Relaxed structures: GeAs

In GeAs, a fraction x of the Ge atoms was replaced by Si. Every composition used one cell of 12 atoms with 6 of these sites, and the atoms and the lattice relaxed.

GeAs (C2/m), relaxed in r2SCAN+D3(BJ) (our DFT code):
{"group": "C2/m", "cell": {"a": 6.53, "b": 3.77, "c": 8.084, "beta": 105.6}, "sites": [["As", "4i", 0.2336, 0, 0.7007], ["Ge", "4i", 0.0521, 0, 0.1563]]}

GeAs (C2/m), relaxed in rVV10 (our DFT code):
{"group": "C2/m", "cell": {"a": 6.716, "b": 3.872, "c": 8.083, "beta": 106.03}, "sites": [["As", "4i", 0.2307, 0, 0.6921], ["Ge", "4i", 0.0538, 0, 0.1612]]}

GeAs (C2/m), relaxed in HSE06+D3(BJ) (our DFT code):
{"group": "C2/m", "cell": {"a": 6.48, "b": 3.741, "c": 7.814, "beta": 106.03}, "sites": [["As", "4i", 0.2302, 0, 0.6905], ["Ge", "4i", 0.0537, 0, 0.1611]]}

GeAs (C2/m), relaxed in LDA (CP2K):
{"group": "C2/m", "cell": {"a": 6.483, "b": 3.737, "c": 7.775, "beta": 106.13}, "sites": [["As", "4i", 0.229, 0, 0.688], ["Ge", "4i", 0.0541, 0, 0.1616]]}

SiAs (R-3m), relaxed in r2SCAN+D3(BJ) (our DFT code):
{"group": "R-3m", "cell": {"a": 3.668, "c": 23.275}, "sites": [["As", "6c", 0, 0, 0.2377], ["Si", "6c", 0, 0, 0.0498]]}

SiAs (started in R-3m), relaxed in rVV10 (our DFT code):
{"group": "C2/m", "cell": {"a": 6.48, "b": 3.741, "c": 8.07, "beta": 105.53}, "sites": [["As", "4i", 0.2361, 0, 0.7085], ["Si", "4i", 0.0503, 0, 0.1508]]}

SiAs (R-3m), relaxed in HSE06+D3(BJ) (our DFT code):
{"group": "R-3m", "cell": {"a": 3.636, "c": 22.41}, "sites": [["As", "6c", 0, 0, 0.2658], ["Si", "6c", 0, 0, 0.4486]]}

SiAs (started in R-3m), relaxed in LDA (CP2K):
{"group": "C2/m", "cell": {"a": 6.311, "b": 3.644, "c": 7.81, "beta": 105.64}, "sites": [["As", "4i", 0.234, 0, 0.7023], ["Si", "4i", 0.051, 0, 0.1529]]}
